Pd2PtGa2 (C2)

Pd2PtGa2 was derived from Pt3B2 (R-3c) by replacing 66.7% of the Pt by Pd in an ordered pattern, then replacing B by Ga.

The geometry is from r2SCAN (our DFT code, 500 eV cutoff) under symmetry constraints. Values from the hybrid HSE06 (our DFT code) and PBEsol (our DFT code) follow a separate relaxation.

Computing times, on virtual CPUs of a shared AMD EPYC server
Method | k-points | One run
r2SCAN (our DFT code) | 6×6×6 | 2.6 min on 1 CPU
r2SCAN (VASP) | 6×6×6 | not given
PBEsol (our DFT code) | 6×6×6 | 1.9 min on 1 CPU
revTPSS (VASP) | 6×6×6 | not given
mBEEF (VASP) | 6×6×6 | not given
HSE06 (our DFT code) | 6×6×6 | 2.2 min on 8 CPUs
One run is the wall time to compute the 10-atom cell from scratch, at fixed geometry with those k-points, plus any analysis of its bands, orbitals and charges, which differs between methods.

The cell's proportions changed by 43% as it relaxed. A machine-learned potential finds that this structure, once disturbed, distorts and gains at least 72 meV per atom. HSE06 tends to make a metal's bands too wide and its moments too large, so a GGA is often nearer to measurement. The density of states is a broadened average over interpolated bands, and can be 20% or more from the value at the Fermi level itself.

The crystal is monoclinic (C2). Its primitive cell in POSCAR format:
Pd2PtGa2
1.0
3.5119 2.0214 3.6474
-3.5119 2.0214 3.6474
0 -4.0484 3.652
Ga Pd Pt
4 4 2
Direct
0.1247 0.1265 0.1235
0.88 0.8785 0.8762
0.3735 0.3753 0.3765
0.6215 0.62 0.6238
0.5603 0.9397 0.25
0.4428 0.0572 0.75
0.7492 0.4429 0.0604
0.0571 0.7508 0.4396
0.2504 0.5595 0.9438
0.9405 0.2496 0.5562

Property | Method and value
Formation energy (eV/atom) | r2SCAN gives −0.530, HSE06 gives −0.682, PBEsol gives −0.508
Volume per atom (Å³) | r2SCAN gives 15.56, HSE06 gives 15.54, PBEsol gives 15.20
Density of states at E_F (states/eV per atom) | r2SCAN gives 0.19, HSE06 gives 0.16, PBEsol gives 0.20

It has no band gap in r2SCAN. It has none in HSE06 either. The machine-learned potential PET-OMat-S has no result, as it relaxes the crystal to another structure.